Crystal record: Sr2YScAu4Zn4 (C2/m)

Sr2YScAu4Zn4 was built from SrYAu2Zn2 (P-3m1) by replacing 50% of the Y by Sc in an ordered pattern.

We optimised the atoms and lattice with plane-wave PBEsol, keeping the symmetry. For comparison we relaxed it with the hybrid HSE06 and the machine-learned potential SevenNet-l3i5.

Computing times, on virtual CPUs of a shared AMD EPYC server
Method | k-points | One run
PBEsol | 7×7×7 | 93 s on 2 CPUs
r2SCAN | 7×7×7 | 86 s on 2 CPUs
HSE06 | 7×7×7 | 80 s on 16 CPUs
SevenNet-l3i5 | n/a | under 1 s on 1 CPU
One run is the wall time to compute the 12-atom cell from scratch, at fixed geometry with those k-points, plus any analysis of its bands, orbitals and charges, which differs between methods.

HSE06 tends to make a metal's bands too wide and its moments too large, so a GGA is often nearer to measurement. The density of states is a broadened average over interpolated bands, and can be 20% or more from the value at the Fermi level itself.

The crystal is monoclinic (C2/m). Its primitive cell in POSCAR format:
Sr2YScAu4Zn4
1.0
-4.4928 0 0
0 7.817 0.0087
2.2464 -3.9167 -7.3754
Zn Sr Sc Y Au
4 2 1 1 4
Direct
0.6468 0.9766 0.2936
0.152 0.4885 0.304
0.348 0.0115 0.696
0.8532 0.5234 0.7064
0.9984 0.0001 0.9968
0.5016 0.4999 0.0032
0.75 0.75 0.5
0.25 0.25 0.5
0.8515 0.1819 0.7031
0.3493 0.6855 0.6985
0.1507 0.8145 0.3015
0.6485 0.3181 0.2969

Property | PBEsol | HSE06 | SevenNet-l3i5
Formation energy (eV/atom) | −0.609 | −0.611 | −0.630
Volume per atom (Å³) | 21.57 | 22.71 | 22.91
Bulk modulus (GPa) | 66 | n/a | 53
Density of states within 0.4 eV of E_F (states/eV per atom) | 0.68 | 0.58 | n/a
Shear modulus (GPa) | 19 | n/a | 15
Debye temperature from elasticity (K) | 180 | n/a | 162

It has no band gap in PBEsol. It has none in HSE06 either.

At 0 K, PBEsol finds no imaginary vibration at the zone centre. Its PBEsol energy of mixing from SrYAu2Zn2 and SrScAu2Zn2 in the P-3m1 structure is +6 meV/atom.